Relaxed structures: TiTaC2

In TiTaC2, every Ta atom was replaced by Nb or Hf. Each began in the structure of TiTaC2, and the atoms and the lattice relaxed within its symmetry.

TiTaC2 (I41/amd), relaxed in PBEsol:
{"group": "I4_1/amd", "origin": 2, "cell": {"a": 4.37, "c": 8.752}, "sites": [["C", "8e", 0, 0.25, 0.1228], ["Ta", "4b", 0, 0.25, 0.375], ["Ti", "4a", 0, 0.25, 0.875]]}

TiNbC2 (I41/amd), relaxed in r2SCAN:
{"group": "I4_1/amd", "origin": 2, "cell": {"a": 4.406, "c": 8.829}, "sites": [["C", "8e", 0, 0.25, 0.1218], ["Nb", "4b", 0, 0.25, 0.375], ["Ti", "4a", 0, 0.25, 0.875]]}

TiHfC2 (I41/amd), relaxed in r2SCAN:
{"group": "I4_1/amd", "origin": 2, "cell": {"a": 4.505, "c": 8.972}, "sites": [["C", "8e", 0, 0.25, 0.1206], ["Hf", "4b", 0, 0.25, 0.375], ["Ti", "4a", 0, 0.25, 0.875]]}

TiHfC2 (I41/amd), held on the lattice of TiTaC2, relaxed in PBEsol:
{"group": "I4_1/amd", "origin": 2, "cell": {"a": 4.37, "c": 8.752}, "sites": [["C", "8e", 0, 0.25, 0.1201], ["Hf", "4b", 0, 0.25, 0.375], ["Ti", "4a", 0, 0.25, 0.875]]}

TiHfC2 (I41/amd), held on the lattice of TiTaC2, relaxed in r2SCAN:
{"group": "I4_1/amd", "origin": 2, "cell": {"a": 4.396, "c": 8.812}, "sites": [["C", "8e", 0, 0.25, 0.1203], ["Hf", "4b", 0, 0.25, 0.375], ["Ti", "4a", 0, 0.25, 0.875]]}
